Orthorhombic Ti3Ni4Si4 from first principles

The starting structure is a calculated one from the Alexandria database (agm002241303).

r2SCAN: meta-GGA DFT (VASP), gave the structure
PET-OMat-S: machine-learned potential, relaxed for itself

Computing times, on virtual CPUs of a shared AMD EPYC server
Method | k-points | One run
r2SCAN (VASP) | 9×9×9 | not given
r2SCAN (GPAW) | 9×9×9 | 27 min on 8 CPUs
HSE06 (VASP) | 5×5×5 | not given
PET-OMat-S | n/a | under 1 s on 1 CPU
One run is the wall time to compute the 11-atom cell from scratch, at fixed geometry with those k-points, plus any analysis of its bands, orbitals and charges, which differs between methods.

The properties listed below are for a state with no moment on Ni.

The crystal is orthorhombic, Immm (No. 71), with a = 3.707 Å, b = 6.270 Å, c = 12.116 Å. Its sites are Si 4h (0, 0.194, 1/2), 4i (0, 0, 0.2144); Ti 2a (0, 0, 0), 4j (0, 1/2, 0.1234); Ni 8l (0, 0.300, 0.3229).

At 0 K, PET-OMat-S finds no imaginary vibration in a supercell of 44 atoms.

Property | Method and value
Formation energy (eV/atom) | r2SCAN gives −0.802, PET-OMat-S gives −0.765
Volume per atom (Å³) | r2SCAN gives 12.80, PET-OMat-S gives 13.02
Bulk modulus (GPa) | PET-OMat-S gives 165

It has no band gap in r2SCAN.